Relaxed structures: Sc5AsSe5

Films of Sc5AsSe5 with (100) faces were cut to different thicknesses. Each has the bulk's composition, and bare surfaces. Indices refer to the conventional cell of the ordered crystal (C2/m). The in-plane lattice was held at the bulk's, and all atoms relaxed.

Sc5AsSe5 (C2/m), relaxed in PBEsol:
{"group": "C2/m", "cell": {"a": 12.003, "b": 5.377, "c": 7.569, "beta": 108.31}, "sites": [["As", "2b", 0, 0.5, 0], ["Sc", "2a", 0, 0, 0], ["Sc", "4i", 0.162, 0.5, 0.8297], ["Sc", "4i", 0.1627, 0.5, 0.3323], ["Se", "2d", 0, 0.5, 0.5], ["Se", "4i", 0.1656, 0, 0.3361], ["Se", "4i", 0.1671, 0, 0.8314]]}

The (100) surface of Sc5AsSe5 (C2/m), 5.7 Å film, relaxed in r2SCAN:
11
Lattice="5.4386 0 0 0 7.673 0 0 0 16.8084" pbc="T T F"
Se 2.719 3.912 6.327
Se 2.719 7.611 6.327
Sc 0 0.049 6.679
Sc 0 3.802 6.679
Se 0 1.925 8.404
As 0 5.762 8.404
Sc 2.719 5.762 8.404
Sc 0 0.049 10.129
Sc 0 3.802 10.129
Se 2.719 3.912 10.481
Se 2.719 7.611 10.481

The (100) surface of Sc5AsSe5 (C2/m), 5.7 Å film, relaxed in PBEsol:
11
Lattice="5.3765 0 0 0 7.5687 0 0 0 16.8084" pbc="T T F"
Se 2.688 3.842 6.347
Se 2.688 7.525 6.347
Sc 0 0.039 6.68
Sc 0 3.759 6.68
Se 0 1.899 8.404
As 0 5.683 8.404
Sc 2.688 5.683 8.404
Sc 0 0.039 10.129
Sc 0 3.759 10.129
Se 2.688 3.842 10.462
Se 2.688 7.525 10.462

The (100) surface of Sc5AsSe5 (C2/m), 11.4 Å film, relaxed in r2SCAN:
22
Lattice="5.4386 0 0 0 7.673 0 0 0 22.5061" pbc="T T F"
Se 2.719 0.002 6.262
Se 2.719 3.87 6.262
Sc 0 0.085 6.703
Sc 0 3.775 6.708
Sc 2.719 5.776 8.15
As 0 5.771 8.361
Se 0 1.924 8.461
Sc 0 0.005 10.317
Sc 0 3.853 10.284
Se 2.719 3.874 10.267
Se 2.719 7.659 10.268
Sc 2.719 1.935 12.189
Se 0 1.954 12.238
Se 0 5.738 12.239
Sc 2.719 5.76 12.222
Se 2.719 0.015 14.045
As 2.719 3.841 14.145
Sc 0 3.837 14.356
Sc 2.719 1.854 15.803
Sc 2.719 5.837 15.798
Se 0 1.937 16.244
Se 0 5.743 16.244

The (100) surface of Sc5AsSe5 (C2/m), 11.4 Å film, relaxed in PBEsol:
22
Lattice="5.3765 0 0 0 7.5687 0 0 0 22.5061" pbc="T T F"
Se 2.688 0.019 6.338
Se 2.688 3.798 6.335
Sc 0 0.076 6.758
Sc 0 3.728 6.759
Sc 2.688 5.694 8.228
As 0 5.687 8.417
Se 0 1.902 8.509
Se 2.688 0.016 10.241
Se 2.688 3.793 10.242
Sc 0 0 10.35
Sc 0 3.804 10.336
Sc 2.688 1.913 12.156
Sc 2.688 5.678 12.17
Se 0 1.897 12.265
Se 0 5.689 12.264
Se 2.688 0.012 13.997
As 2.688 3.794 14.089
Sc 0 3.788 14.278
Sc 2.688 1.837 15.748
Sc 2.688 5.753 15.747
Se 0 1.894 16.168
Se 0 5.684 16.171

The (100) surface of Sc5AsSe5 (C2/m), 17.1 Å film, relaxed in r2SCAN:
33
Lattice="5.4386 0 0 0 7.673 0 0 0 28.2037" pbc="T T F"
Se 2.719 0.007 6.225
Se 2.719 3.871 6.219
Sc 0 0.082 6.659
Sc 0 3.789 6.656
Sc 2.719 5.774 8.098
As 0 5.773 8.32
Se 0 1.934 8.407
Sc 0 0.012 10.231
Sc 0 3.856 10.215
Se 2.719 3.888 10.27
Se 2.719 7.664 10.26
Se 0 1.933 12.178
Sc 2.719 1.926 12.195
Se 0 5.771 12.174
Sc 2.719 5.781 12.234
Se 2.719 0.014 14.102
Sc 0 3.851 14.102
As 2.719 3.851 14.102
Se 0 1.93 16.03
Sc 2.719 1.92 15.969
Se 0 5.769 16.026
Sc 2.719 5.775 16.009
Se 2.719 0.037 17.944
Se 2.719 3.813 17.934
Sc 0 0.016 17.973
Sc 0 3.845 17.989
Se 0 5.767 19.796
As 0 1.929 19.884
Sc 2.719 1.927 20.106
Sc 0 3.912 21.548
Sc 0 7.619 21.545
Se 2.719 0.021 21.979
Se 2.719 3.83 21.985

The (100) surface of Sc5AsSe5 (C2/m), 17.1 Å film, relaxed in PBEsol:
33
Lattice="5.3765 0 0 0 7.5687 0 0 0 28.2037" pbc="T T F"
Se 2.688 0.021 6.343
Se 2.688 3.797 6.332
Sc 0 3.743 6.743
Sc 0 0.07 6.751
Sc 2.688 5.69 8.22
As 0 5.687 8.415
Se 0 1.91 8.492
Sc 0 0.009 10.302
Se 2.688 0.013 10.278
Sc 0 3.803 10.306
Se 2.688 3.809 10.294
Se 0 1.877 12.241
Sc 2.688 1.898 12.21
Se 0 5.718 12.233
Sc 2.688 5.702 12.235
Se 2.688 0.014 14.102
Sc 0 3.798 14.102
As 2.688 3.798 14.102
Se 0 1.878 15.971
Sc 2.688 1.895 15.969
Se 0 5.72 15.963
Sc 2.688 5.699 15.994
Sc 0 0.019 17.902
Se 2.688 0.014 17.926
Sc 0 3.793 17.898
Se 2.688 3.788 17.91
Se 0 5.686 19.712
As 0 1.91 19.789
Sc 2.688 1.906 19.984
Sc 0 3.854 21.46
Sc 0 7.526 21.452
Se 2.688 0.007 21.861
Se 2.688 3.799 21.871
